Computed properties of Ac2Cu2O5 (C2/m)

The starting structure is a calculated one from the Alexandria database (agm005566116).

How was it computed?
r2SCAN: meta-GGA DFT (our DFT code), gave the structure
HSE06: hybrid DFT (our DFT code), at the r2SCAN geometry
PBEsol: plane-wave DFT (our DFT code), relaxed for itself
MACE-MPA-0: machine-learned potential, relaxed for itself

Computing times, on virtual CPUs of a shared AMD EPYC server
Method | k-points | One run
r2SCAN (our DFT code) | 8×8×7 | 2.9 min on 1 CPU
r2SCAN (VASP) | 8×8×7 | not given
PBEsol (our DFT code) | 8×8×7 | 2.2 min on 1 CPU
r2SCAN (our DFT code, second run) | 8×8×7 | 1.9 min on 1 CPU
HISS (our DFT code) | 8×8×7 | 4.6 min on 16 CPUs
HSE06 (our DFT code) | 8×8×7 | 2.2 min on 16 CPUs
MACE-MPA-0 | n/a | under 1 s on 1 CPU
One run is the wall time to compute the 9-atom cell from scratch, at fixed geometry with those k-points, plus any analysis of its bands, orbitals and charges, which differs between methods.

HSE06 tends to make a metal's bands too wide and its moments too large, so a GGA is often nearer to measurement. The density of states is a broadened average over interpolated bands, and can be 20% or more from the value at the Fermi level itself.

Where are the atoms?
The crystal is monoclinic (C2/m). Its primitive cell in extended XYZ format, in Å:
9
Lattice="6.6645 -2.0746 0.0121 6.6645 2.0746 0.0121 -1.5275 0 4.9705" pbc="T T T"
O 0 0 0
O 1.537 0 2.839
O 10.264 0 2.155
O 5.189 0 1.105
O 6.612 0 3.889
Cu 0.012 0 3.885
Cu 11.789 0 1.11
Ac 4.005 0 3.442
Ac 7.797 0 1.553

What does the calculation predict?
Property | r2SCAN | HSE06 | PBEsol | MACE-MPA-0
Formation energy (eV/atom) | −2.325 | n/a | −2.153 | −2.263
Volume per atom (Å³) | 15.28 | n/a | 14.94 | 15.61
Bulk modulus (GPa) | n/a | n/a | 119 | 105
Density of states at E_F (states/eV per atom) | 0.22 | 0.15 | 0.24 | n/a
Shear modulus (GPa) | n/a | n/a | 49 | 44
Debye temperature from elasticity (K) | n/a | n/a | 332 | 318
Highest phonon at Γ (cm⁻¹) | n/a | n/a | 626 | 543

It has no band gap in r2SCAN, and the states at the Fermi level are mainly Cu d and O p. It has none in HISS or HSE06 either.

What is known of its stability?
At 0 K, PBEsol finds no imaginary vibration at the zone centre.